Relaxed structures: Mg2PN3

In Mg2PN3, a fraction x of the Mg atoms was replaced by Be. Every composition used one cell of 12 atoms with 4 of these sites, and the atoms and the lattice relaxed.

Mg2PN3 (Cmc21), relaxed in LDA (GPAW):
{"group": "Cmc2_1", "cell": {"a": 9.651, "b": 5.614, "c": 4.68}, "sites": [["Mg", "8b", 0.1636, 0.1659, 0.5], ["N", "4a", 0, 0.3886, 0.377], ["N", "8b", 0.1414, 0.1957, 0.9479], ["P", "4a", 0, 0.3374, 0.021]]}

Mg3BeP2N6 (P1), relaxed in PBEsol (VASP):
12
Lattice="4.6949 -2.7373 -0.0174 4.6799 2.7115 0.0057 -0.0054 0.0192 4.7182" pbc="T T T"
Mg 3.152 -1.836 -0.009
N 5.937 1.858 0.241
N 3.198 1.483 0.252
N 4.921 -0.677 0.586
P 4.74 -0.901 2.277
Mg 1.525 -0.828 2.304
Mg 3.102 1.78 2.321
N 3.346 -1.669 2.544
N 6.02 -1.659 2.852
N 4.697 0.63 2.949
Be 1.537 0.895 4.543
P 4.67 0.897 4.619

Mg3BeP2N6 (P1), relaxed in LDA (GPAW):
12
Lattice="4.6579 -2.7133 -0.0153 4.6449 2.6909 0.0069 -0.0038 0.0184 4.6927" pbc="T T T"
N 5.9 1.846 0.248
N 3.17 1.48 0.257
N 4.878 -0.678 0.579
P 4.703 -0.895 2.264
Mg 1.517 -0.822 2.289
Mg 3.079 1.768 2.306
N 3.315 -1.659 2.541
N 5.981 -1.648 2.839
N 4.662 0.634 2.93
Be 1.527 0.89 4.523
P 4.636 0.894 4.594
Mg 7.764 0.889 4.687

MgBePN3 (Cm), relaxed in PBEsol (VASP):
{"group": "Cm", "cell": {"a": 5.269, "b": 9.114, "c": 4.728, "beta": 91.52}, "sites": [["Be", "4b", 0.3443, 0.33, 0.9577], ["Mg", "4b", 0.1576, 0.1682, 0.4791], ["N", "2a", 0.1374, 0.5, 0.1302], ["N", "2a", 0.3768, 0, 0.6263], ["N", "4b", 0.1838, 0.1542, 0.0485], ["N", "4b", 0.3062, 0.3552, 0.6058], ["P", "2a", 0.1669, 0.5, 0.4957], ["P", "2a", 0.335, 0, 0.9781]]}

MgBePN3 (Cm), relaxed in LDA (GPAW):
{"group": "Cm", "cell": {"a": 5.227, "b": 9.041, "c": 4.702, "beta": 91.41}, "sites": [["Be", "4b", 0.3432, 0.3304, 0.959], ["Mg", "4b", 0.1579, 0.1684, 0.4789], ["N", "2a", 0.1391, 0.5, 0.1281], ["N", "2a", 0.3758, 0, 0.6249], ["N", "4b", 0.1831, 0.1547, 0.0498], ["N", "4b", 0.3072, 0.3546, 0.606], ["P", "2a", 0.1679, 0.5, 0.4945], ["P", "2a", 0.3344, 0, 0.9777]]}

MgBe3P2N6 (P1), relaxed in PBEsol (VASP):
12
Lattice="4.3785 -2.5342 -0.0023 4.3748 2.5279 0.0173 0.0074 0.0165 4.615" pbc="T T T"
N 5.736 1.629 0.198
N 2.98 1.629 0.442
N 4.364 -0.736 0.545
Be 7.289 -0.812 2.169
P 4.399 -0.869 2.254
Mg 1.506 -0.808 2.269
N 3.188 -1.784 2.75
N 5.822 -1.394 2.754
N 4.168 0.677 2.855
Be 5.873 -1.641 4.455
Be 7.293 0.766 4.464
P 4.326 0.878 4.528

MgBe3P2N6 (P1), relaxed in LDA (GPAW):
12
Lattice="4.3506 -2.5176 -0.0023 4.3473 2.5118 0.0161 0.0067 0.0154 4.5934" pbc="T T T"
N 5.704 1.622 0.203
N 2.958 1.622 0.439
N 4.337 -0.735 0.537
P 4.371 -0.867 2.24
Be 7.243 -0.809 2.158
Mg 1.497 -0.805 2.255
N 3.159 -1.772 2.739
N 5.786 -1.395 2.742
N 4.148 0.678 2.837
Be 5.834 -1.632 4.435
Be 7.246 0.766 4.445
P 4.299 0.874 4.506

Be2PN3 (Cmc21), relaxed in LDA (GPAW):
{"group": "Cmc2_1", "cell": {"a": 8.379, "b": 4.844, "c": 4.544}, "sites": [["Be", "8b", 0.1709, 0.1624, 0.5321], ["N", "4a", 0, 0.3494, 0.39], ["N", "8b", 0.1609, 0.1722, 0.9111], ["P", "4a", 0, 0.3228, 0.0172]]}
